Computed properties of NaTbO2 (Imma)

This crystal was built from NaTbS2 (R-3m) by replacing S by O, then rearranging the Na and Tb atoms into a pattern of space group C2/m.

Structure relaxed by PBEsol in the program VASP. Also run on that structure: the hybrid HSE06 (VASP). Relaxed separately: the machine-learned potential SevenNet-0.

Computing times, on virtual CPUs of a shared Intel Xeon server
Method | k-points | One run
PBEsol (VASP) | 5×5×5 | 36 min on 16 CPUs
r2SCAN (VASP) | 5×5×5 | 72 min on 8 CPUs
TASK (VASP) | 5×5×5 | 55 min on 8 CPUs
HSE06 (VASP) | 3×3×3 | 2.1 h on 16 CPUs
SevenNet-0 | n/a | under 1 s on 1 CPU
One run is the wall time to compute the 16-atom cell from scratch, at fixed geometry with those k-points, plus any analysis of its bands, orbitals and charges, which differs between methods.

PBEsol: Without U the 4f levels lie too near the Fermi level. HSE06: An open 4f shell can settle in one of several states. The spins were started parallel, and another order may lie lower.

The crystal is orthorhombic (Imma). Its primitive cell in fractional coordinates:
a, b, c = 6.629, 6.741, 6.741 Å; α, β, γ = 120.53°, 119.45°, 60.55°
Na 0 0 0
Na 0 0.5 0
Na 0 0 0.5
Na 0.5 0.5 0.5
Tb 0 0.5 0.5
Tb 0.5 0 0.5
Tb 0.5 0.5 0
Tb 0.5 0 0
O 0.2618 0.25 0.75
O 0.28 0.75 0.25
O 0.7364 0.2636 0.2364
O 0.7364 0.7636 0.7364
O 0.7382 0.75 0.25
O 0.72 0.25 0.75
O 0.2636 0.7364 0.7636
O 0.2636 0.2364 0.2636

Na has 6 O at 2.36 to 2.54 Å; Tb has 6 O at 2.22 to 2.41 Å.

Property | PBEsol | HSE06 | SevenNet-0
Band gap (eV) | 0.05 | 3.08 | n/a
Formation energy (eV/atom) | −2.750 | n/a | −2.727
Spin moment per atom (μB) | 1.50 | 1.50 | n/a
Volume per atom (Å³) | 13.37 | n/a | 13.76
Bulk modulus (GPa) | n/a | n/a | 103

The PBEsol gap is so narrow that the bands may be crossed or inverted.

At 0 K, SevenNet-0 finds no imaginary vibration at the zone centre. In PBEsol another ordering, of space group R-3m, lies 69 meV/atom lower.